Relaxed structures: GdNbO4

In GdNbO4, every Gd atom was replaced by Nd or Er. Each began in the structure of GdNbO4, and the atoms and the lattice relaxed within its symmetry.

NdNbO4 (I41/a), spin-polarized, relaxed in PBEsol (VASP):
{"group": "I4_1/a", "origin": 2, "cell": {"a": 5.282, "c": 11.149}, "sites": [["Nb", "4a", 0, 0.25, 0.125], ["Nd", "4b", 0, 0.25, 0.625], ["O", "16f", 0.1736, 0.4933, 0.2154]]}
